Relaxed structures: In2Al2PAs3

In In2Al2PAs3, every P atom was replaced by N or Sb. Each began in the structure of In2Al2PAs3, and the atoms and the lattice relaxed within its symmetry.

In2Al2PAs3 (Cm), relaxed in r2SCAN (our DFT code):
{"group": "Cm", "cell": {"a": 13.695, "b": 4.115, "c": 7.153, "beta": 100.01}, "sites": [["Al", "2a", 0.0035, 0.5, 0.505], ["Al", "2a", 0.2504, 0, 0.7532], ["As", "2a", 0.058, 0.5, 0.1986], ["As", "2a", 0.0678, 0, 0.6752], ["As", "2a", 0.3218, 0, 0.4589], ["In", "2a", 0.2529, 0.5, 0.2493], ["In", "2a", 0.4929, 0.5, 0.9907], ["P", "2a", 0.3028, 0.5, 0.9191]]}

In2Al2PAs3 (Cm), relaxed in vdW-DF-cx (VASP):
{"group": "Cm", "cell": {"a": 13.714, "b": 4.12, "c": 7.157, "beta": 100.03}, "sites": [["Al", "2a", 0.2494, 0.5, 0.2455], ["Al", "2a", 0.4965, 0, 0.495], ["As", "2a", 0.1784, 0.5, 0.541], ["As", "2a", 0.432, 0.5, 0.3247], ["As", "2a", 0.4419, 0, 0.8023], ["In", "2a", 0.0075, 0, 0.01], ["In", "2a", 0.2471, 0, 0.7509], ["P", "2a", 0.1972, 0, 0.0806]]}

In2Al2PAs3 (Cm), relaxed in SCAN+rVV10 (VASP):
{"group": "Cm", "cell": {"a": 13.638, "b": 4.098, "c": 7.125, "beta": 100.03}, "sites": [["Al", "2a", 0.0033, 0.5, 0.5047], ["Al", "2a", 0.2505, 0, 0.7542], ["As", "2a", 0.058, 0.5, 0.198], ["As", "2a", 0.0678, 0, 0.675], ["As", "2a", 0.3214, 0, 0.4588], ["In", "2a", 0.2527, 0.5, 0.2494], ["In", "2a", 0.4932, 0.5, 0.9903], ["P", "2a", 0.3031, 0.5, 0.9197]]}

In2Al2PAs3 (Cm), relaxed in r2SCAN+D3(BJ)+SOC (our DFT code):
{"group": "Cm", "cell": {"a": 13.63, "b": 4.095, "c": 7.118, "beta": 100.02}, "sites": [["Al", "2a", 0.0035, 0.5, 0.5051], ["Al", "2a", 0.2504, 0, 0.7534], ["As", "2a", 0.058, 0.5, 0.1985], ["As", "2a", 0.0679, 0, 0.6751], ["As", "2a", 0.3218, 0, 0.4591], ["In", "2a", 0.2528, 0.5, 0.2494], ["In", "2a", 0.4928, 0.5, 0.9904], ["P", "2a", 0.3028, 0.5, 0.9191]]}

In2Al2PAs3 (Cm), relaxed in HSE06 (our DFT code):
{"group": "Cm", "cell": {"a": 13.697, "b": 4.116, "c": 7.152, "beta": 100.02}, "sites": [["Al", "2a", 0.0035, 0.5, 0.5049], ["Al", "2a", 0.2505, 0, 0.7534], ["As", "2a", 0.0581, 0.5, 0.1981], ["As", "2a", 0.0677, 0, 0.6757], ["As", "2a", 0.3215, 0, 0.4583], ["In", "2a", 0.2528, 0.5, 0.2492], ["In", "2a", 0.4928, 0.5, 0.9909], ["P", "2a", 0.303, 0.5, 0.9195]]}

In2Al2PAs3 (Cm), relaxed in LDA (CP2K):
{"group": "Cm", "cell": {"a": 13.566, "b": 4.079, "c": 7.078, "beta": 100.04}, "sites": [["Al", "2a", 0.2496, 0.5, 0.246], ["Al", "2a", 0.4966, 0, 0.4949], ["As", "2a", 0.1784, 0.5, 0.5412], ["As", "2a", 0.4322, 0.5, 0.325], ["As", "2a", 0.4419, 0, 0.8018], ["In", "2a", 0.0071, 0, 0.0095], ["In", "2a", 0.2472, 0, 0.7509], ["P", "2a", 0.197, 0, 0.0807]]}

In2Al2NAs3 (Cm), relaxed in r2SCAN (our DFT code):
{"group": "Cm", "cell": {"a": 13.295, "b": 3.87, "c": 6.852, "beta": 101.08}, "sites": [["Al", "2a", 0.2373, 0.5, 0.206], ["Al", "2a", 0.4907, 0, 0.4929], ["As", "2a", 0.1767, 0.5, 0.5359], ["As", "2a", 0.4237, 0.5, 0.3046], ["As", "2a", 0.445, 0, 0.8122], ["In", "2a", 0.0312, 0, 0.0247], ["In", "2a", 0.2449, 0, 0.7859], ["N", "2a", 0.2005, 0, 0.0879]]}

In2Al2NAs3 (Cm), relaxed in PBEsol (our DFT code):
{"group": "Cm", "cell": {"a": 13.277, "b": 3.849, "c": 6.844, "beta": 101.11}, "sites": [["Al", "2a", 0.2362, 0.5, 0.2023], ["Al", "2a", 0.4914, 0, 0.4937], ["As", "2a", 0.1776, 0.5, 0.5355], ["As", "2a", 0.4232, 0.5, 0.3036], ["As", "2a", 0.4445, 0, 0.8128], ["In", "2a", 0.0317, 0, 0.0267], ["In", "2a", 0.2447, 0, 0.7872], ["N", "2a", 0.2006, 0, 0.0882]]}

In2Al2NAs3 (Cm), relaxed in r2SCAN+D3(BJ)+SOC (our DFT code):
{"group": "Cm", "cell": {"a": 13.244, "b": 3.849, "c": 6.819, "beta": 101.12}, "sites": [["Al", "2a", 0.237, 0.5, 0.2053], ["Al", "2a", 0.4909, 0, 0.4929], ["As", "2a", 0.1768, 0.5, 0.5353], ["As", "2a", 0.4233, 0.5, 0.3044], ["As", "2a", 0.4449, 0, 0.8122], ["In", "2a", 0.0313, 0, 0.0256], ["In", "2a", 0.245, 0, 0.7859], ["N", "2a", 0.2007, 0, 0.0883]]}

In2Al2NAs3 (Cm), relaxed in HSE06 (our DFT code):
{"group": "Cm", "cell": {"a": 13.293, "b": 3.869, "c": 6.845, "beta": 101.14}, "sites": [["Al", "2a", 0.2371, 0.5, 0.2053], ["Al", "2a", 0.4908, 0, 0.4933], ["As", "2a", 0.1769, 0.5, 0.5365], ["As", "2a", 0.4238, 0.5, 0.3042], ["As", "2a", 0.445, 0, 0.8131], ["In", "2a", 0.0315, 0, 0.0248], ["In", "2a", 0.2449, 0, 0.7863], ["N", "2a", 0.2001, 0, 0.0865]]}

In2Al2NAs3 (Cm), relaxed in LDA (CP2K):
{"group": "Cm", "cell": {"a": 13.183, "b": 3.827, "c": 6.798, "beta": 101.05}, "sites": [["Al", "2a", 0.2366, 0.5, 0.2029], ["Al", "2a", 0.4913, 0, 0.4936], ["As", "2a", 0.1773, 0.5, 0.5355], ["As", "2a", 0.4236, 0.5, 0.3048], ["As", "2a", 0.4445, 0, 0.8122], ["In", "2a", 0.0313, 0, 0.0261], ["In", "2a", 0.2446, 0, 0.7865], ["N", "2a", 0.2007, 0, 0.0884]]}

In2Al2SbAs3 (Cm), relaxed in vdW-DF-cx (VASP):
{"group": "Cm", "cell": {"a": 14.027, "b": 4.26, "c": 7.37, "beta": 99.79}, "sites": [["Al", "2a", 0.0001, 0.5, 0.5039], ["Al", "2a", 0.2423, 0, 0.729], ["As", "2a", 0.06, 0.5, 0.2052], ["As", "2a", 0.0631, 0, 0.666], ["As", "2a", 0.3211, 0, 0.4561], ["In", "2a", 0.0077, 0, 0.997], ["In", "2a", 0.2508, 0.5, 0.2695], ["Sb", "2a", 0.3048, 0.5, 0.9233]]}

In2Al2SbAs3 (Cm), relaxed in SCAN+rVV10 (VASP):
{"group": "Cm", "cell": {"a": 13.939, "b": 4.239, "c": 7.328, "beta": 99.72}, "sites": [["Al", "2a", 0.2418, 0, 0.7293], ["Al", "2a", 0.5, 0, 0.5026], ["As", "2a", 0.0604, 0.5, 0.2045], ["As", "2a", 0.0628, 0, 0.6652], ["As", "2a", 0.321, 0, 0.4569], ["In", "2a", 0.0078, 0, 0.9969], ["In", "2a", 0.2514, 0.5, 0.2707], ["Sb", "2a", 0.3048, 0.5, 0.9239]]}

In2Al2SbAs3 (Cm), relaxed in r2SCAN+D3(BJ)+SOC (our DFT code):
{"group": "Cm", "cell": {"a": 13.942, "b": 4.232, "c": 7.33, "beta": 99.76}, "sites": [["Al", "2a", 0.0002, 0.5, 0.5039], ["Al", "2a", 0.2422, 0, 0.7285], ["As", "2a", 0.0601, 0.5, 0.2058], ["As", "2a", 0.0631, 0, 0.6663], ["As", "2a", 0.3212, 0, 0.4563], ["In", "2a", 0.0077, 0, 0.9974], ["In", "2a", 0.2509, 0.5, 0.2693], ["Sb", "2a", 0.3046, 0.5, 0.9225]]}

In2Al2SbAs3 (Cm), relaxed in HSE06 (our DFT code):
{"group": "Cm", "cell": {"a": 14.013, "b": 4.253, "c": 7.364, "beta": 99.74}, "sites": [["Al", "2a", 0.0002, 0.5, 0.5037], ["Al", "2a", 0.2425, 0, 0.7288], ["As", "2a", 0.0602, 0.5, 0.2054], ["As", "2a", 0.0632, 0, 0.6671], ["As", "2a", 0.321, 0, 0.4557], ["In", "2a", 0.0074, 0, 0.9978], ["In", "2a", 0.2509, 0.5, 0.2691], ["Sb", "2a", 0.3046, 0.5, 0.9225]]}

In2Al2SbAs3 (Cm), relaxed in LDA (CP2K):
{"group": "Cm", "cell": {"a": 13.875, "b": 4.212, "c": 7.281, "beta": 99.83}, "sites": [["Al", "2a", 0, 0.5, 0.5039], ["Al", "2a", 0.2426, 0, 0.7297], ["As", "2a", 0.06, 0.5, 0.2053], ["As", "2a", 0.0633, 0, 0.6664], ["As", "2a", 0.321, 0, 0.4563], ["In", "2a", 0.0075, 0, 0.9971], ["In", "2a", 0.2508, 0.5, 0.2689], ["Sb", "2a", 0.3047, 0.5, 0.9225]]}
